AsSb3Se4Te2 (Pm)

This crystal was derived from BiSb3Se4Te2 (Pm; itself made from Sb2Se2Te by substitution) by replacing Bi by As.

We optimised the atoms and lattice with plane-wave r2SCAN+D3(BJ) in our DFT code, keeping the symmetry. For comparison we relaxed it with the hybrid HSE06+D3(BJ) (VASP) and rVV10 (our DFT code).

Computing times, on virtual CPUs of a shared AMD EPYC server
Method | k-points | One run
r2SCAN+D3(BJ) (our DFT code) | 4×6×3 | 1.9 min on 1 CPU
rVV10 (our DFT code) | 4×6×3 | 78 s on 1 CPU
r2SCAN+rVV10 (our DFT code) | 4×6×3 | 81 s on 1 CPU
HISS (our DFT code) | 2×3×2 | 2.1 min on 1 CPU
HSE06+D3(BJ) (VASP) | 2×4×2 | not given
One run is the wall time to compute the 10-atom cell from scratch, at fixed geometry with those k-points, plus any analysis of its bands, orbitals and charges, which differs between methods. Semilocal runs correct the energies, forces and stresses of HSE06+D3(BJ) (VASP) for a coarse k-mesh, and a single run's time leaves them out.

Spin-orbit coupling is left out of the properties listed below, though the crystal holds Sb and Te. HSE06+D3(BJ) (VASP): In tests on layered crystals, this functional made a layer's own lattice about 1% too small, and put the layers about 3% too close. The HSE06+D3(BJ) k-mesh is coarse, which can put its gap about 0.05 eV off.

Property | Method and value
Band gap (eV) | r2SCAN+D3(BJ) gives 0.30, HSE06+D3(BJ) gives 0.35, rVV10 gives 0.12
Formation energy (eV/atom) | r2SCAN+D3(BJ) gives −0.148, HSE06+D3(BJ) gives −0.147, rVV10 gives −0.141
Volume per atom (Å³) | r2SCAN+D3(BJ) gives 28.24, HSE06+D3(BJ) gives 26.11, rVV10 gives 29.31
Harmonic-mean electron mass (m_e) | r2SCAN+D3(BJ) gives 0.157, HSE06+D3(BJ) gives 0.129

In r2SCAN+D3(BJ) the gap is indirect; the conduction edge is mainly Sb p and As p. The hybrid HISS in our DFT code disagrees on the band gap, giving 0.64 eV.

At 0 K, r2SCAN+D3(BJ) finds it unstable, with imaginary vibration at the zone centre (down to 38i cm⁻¹).

data_AsSb3Se4Te2
_symmetry_space_group_name_H-M 'Pm'
_symmetry_Int_Tables_number 6
_cell_length_a 7.111
_cell_length_b 4.029
_cell_length_c 10.12
_cell_angle_alpha 90
_cell_angle_beta 103.11
_cell_angle_gamma 90
loop_
_atom_site_label
_atom_site_fract_x
_atom_site_fract_y
_atom_site_fract_z
Se1 0.219 0 0.6453
Se2 0.8031 0 0.3551
Se3 0.7057 0.5 0.6218
Se4 0.2575 0.5 0.3571
Sb1 0.5902 0 0.7644
Sb2 0.3831 0 0.1918
Sb3 0.1203 0.5 0.8179
Te1 0.9933 0 0.0121
Te2 0.5065 0.5 0.0004
As1 0.9213 0.5 0.234